Relaxed structures: LaPtAu2

Hydrostatic pressure was applied to LaPtAu2. The atoms and the lattice relaxed at each pressure.

LaPtAu2 (C2/c), unstable to distortion according to a learned potential, relaxed in PBEsol (VASP):
{"group": "C2/c", "cell": {"a": 5.307, "b": 13.566, "c": 5.278, "beta": 118.34}, "sites": [["Au", "8f", 0.1752, 0.4215, 0.5922], ["La", "4e", 0, 0.135, 0.75], ["Pt", "4e", 0, 0.2481, 0.25]]}

LaPtAu2 (C2/c), unstable to distortion according to a learned potential, relaxed in rMS-RPBEl (VASP):
{"group": "C2/c", "cell": {"a": 5.387, "b": 13.602, "c": 5.328, "beta": 119.0}, "sites": [["Au", "8f", 0.171, 0.4206, 0.5858], ["La", "4e", 0, 0.1348, 0.75], ["Pt", "4e", 0, 0.2463, 0.25]]}

LaPtAu2 (C2/c), unstable to distortion according to a learned potential, relaxed in AM05 (SIESTA):
{"group": "C2/c", "cell": {"a": 5.362, "b": 13.541, "c": 5.276, "beta": 118.63}, "sites": [["Au", "8f", 0.1738, 0.421, 0.5895], ["La", "4e", 0, 0.1356, 0.75], ["Pt", "4e", 0, 0.2475, 0.25]]}

LaPtAu2 (C2/c), at 1.5 GPa, relaxed in r2SCAN (VASP):
{"group": "C2/c", "cell": {"a": 5.318, "b": 13.697, "c": 5.325, "beta": 118.15}, "sites": [["Au", "8f", 0.1759, 0.4216, 0.0939], ["La", "4e", 0, 0.1351, 0.25], ["Pt", "4e", 0, 0.2484, 0.75]]}

LaPtAu2 (C2/c), at 1.5 GPa, relaxed in PBEsol (VASP):
{"group": "C2/c", "cell": {"a": 5.283, "b": 13.508, "c": 5.255, "beta": 118.22}, "sites": [["Au", "8f", 0.1762, 0.4217, 0.5938], ["La", "4e", 0, 0.1351, 0.75], ["Pt", "4e", 0, 0.2486, 0.25]]}

LaPtAu2 (C2/c), at 1.5 GPa, relaxed in rMS-RPBEl (VASP):
{"group": "C2/c", "cell": {"a": 5.357, "b": 13.541, "c": 5.303, "beta": 118.85}, "sites": [["Au", "8f", 0.1722, 0.4209, 0.5878], ["La", "4e", 0, 0.1349, 0.75], ["Pt", "4e", 0, 0.2468, 0.25]]}

LaPtAu2 (C2/c), at 1.5 GPa, relaxed in AM05 (SIESTA):
{"group": "C2/c", "cell": {"a": 5.338, "b": 13.488, "c": 5.25, "beta": 118.54}, "sites": [["Au", "8f", 0.1747, 0.4213, 0.5909], ["La", "4e", 0, 0.1356, 0.75], ["Pt", "4e", 0, 0.2479, 0.25]]}

LaPtAu2 (C2/c), at 3 GPa, relaxed in r2SCAN (VASP):
{"group": "C2/c", "cell": {"a": 5.295, "b": 13.637, "c": 5.301, "beta": 118.04}, "sites": [["Au", "8f", 0.1768, 0.4218, 0.0953], ["La", "4e", 0, 0.1352, 0.25], ["Pt", "4e", 0, 0.2488, 0.75]]}

LaPtAu2 (C2/c), at 3 GPa, relaxed in PBEsol (VASP):
{"group": "C2/c", "cell": {"a": 5.261, "b": 13.453, "c": 5.234, "beta": 118.11}, "sites": [["Au", "8f", 0.1772, 0.422, 0.5953], ["La", "4e", 0, 0.1352, 0.75], ["Pt", "4e", 0, 0.249, 0.25]]}

LaPtAu2 (C2/c), at 3 GPa, relaxed in rMS-RPBEl (VASP):
{"group": "C2/c", "cell": {"a": 5.33, "b": 13.482, "c": 5.28, "beta": 118.72}, "sites": [["Au", "8f", 0.1734, 0.4211, 0.5896], ["La", "4e", 0, 0.135, 0.75], ["Pt", "4e", 0, 0.2473, 0.25]]}

LaPtAu2 (C2/c), at 3 GPa, relaxed in AM05 (SIESTA):
{"group": "C2/c", "cell": {"a": 5.315, "b": 13.434, "c": 5.23, "beta": 118.45}, "sites": [["Au", "8f", 0.1757, 0.4215, 0.5924], ["La", "4e", 0, 0.1358, 0.75], ["Pt", "4e", 0, 0.2484, 0.25]]}

LaPtAu2 (C2/c), at 4.5 GPa, relaxed in r2SCAN (VASP):
{"group": "C2/c", "cell": {"a": 5.274, "b": 13.581, "c": 5.279, "beta": 117.94}, "sites": [["Au", "8f", 0.1776, 0.422, 0.0966], ["La", "4e", 0, 0.1353, 0.25], ["Pt", "4e", 0, 0.2491, 0.75]]}

LaPtAu2 (C2/c), at 4.5 GPa, relaxed in PBEsol (VASP):
{"group": "C2/c", "cell": {"a": 5.24, "b": 13.4, "c": 5.213, "beta": 118.0}, "sites": [["Au", "8f", 0.1781, 0.4222, 0.5967], ["La", "4e", 0, 0.1354, 0.75], ["Pt", "4e", 0, 0.2494, 0.25]]}

LaPtAu2 (C2/c), at 4.5 GPa, relaxed in rMS-RPBEl (VASP):
{"group": "C2/c", "cell": {"a": 5.305, "b": 13.427, "c": 5.258, "beta": 118.59}, "sites": [["Au", "8f", 0.1744, 0.4214, 0.5913], ["La", "4e", 0, 0.1352, 0.75], ["Pt", "4e", 0, 0.2478, 0.25]]}

LaPtAu2 (C2/c), at 4.5 GPa, relaxed in AM05 (SIESTA):
{"group": "C2/c", "cell": {"a": 5.294, "b": 13.387, "c": 5.21, "beta": 118.37}, "sites": [["Au", "8f", 0.1763, 0.4217, 0.5933], ["La", "4e", 0, 0.136, 0.75], ["Pt", "4e", 0, 0.2486, 0.25]]}
